Crystal record: TaCoAl2 (Fmmm)

TaCoAl2 was modelled from TaNiAl2 (I4/mmm; itself made from TaAl3 by substitution) by replacing Ni by Co.

PBEsol: plane-wave DFT (VASP), gave the structure
PET-OMat-S: machine-learned potential, relaxed for itself

Computing times, on virtual CPUs of a shared server
Method | k-points | One run
PBEsol (VASP) | 9×9×8 | 2.6 min on 4 CPUs
PET-OMat-S | n/a | under 1 s on 1 CPU
One run is the wall time to compute the 8-atom cell from scratch, at fixed geometry with those k-points, plus any analysis of its bands, orbitals and charges, which differs between methods.

The relaxed crystal lies within 0.1 Å of the higher symmetry I4/mmm. In a test of crystals so near a higher symmetry, about one in twenty had stopped over 1 meV per atom short of its minimum. The density of states is a broadened average over interpolated bands, and can be 20% or more from the value at the Fermi level itself. Bulk TaCoAl2 was computed with one antiparallel order, which can lower its symmetry. At its relaxed geometry under PBEsol, the parallel order ends about 30 meV per magnetic atom higher, and no other order was tried.

The crystal is orthorhombic (Fmmm). Its 8-atom cell in POSCAR format:
TaCoAl2
1.0
0 -4.0026 2.6718
0 4.0026 2.6718
-5.3684 0 0
Al Co Ta
4 2 2
Direct
0.5 0 0.75
0.5 0 0.25
0 0.5 0.25
0 0.5 0.75
0 0 0.5
0.5 0.5 0
0 0 0
0.5 0.5 0.5

At 0 K, PET-OMat-S finds no imaginary vibration in a supercell of 64 atoms.

Formation energy (eV/atom): PBEsol gives −0.088, PET-OMat-S gives −0.092
Volume per atom (Å³): PBEsol gives 14.35, PET-OMat-S gives 14.82
Bulk modulus (GPa): PET-OMat-S gives 139
Density of states within 0.4 eV of E_F (states/eV per atom): PBEsol gives 0.93

It has no band gap in PBEsol, and the states at the Fermi level are mainly Co d and Ta d. The force field EAM has no result, as it relaxes the parent to another structure.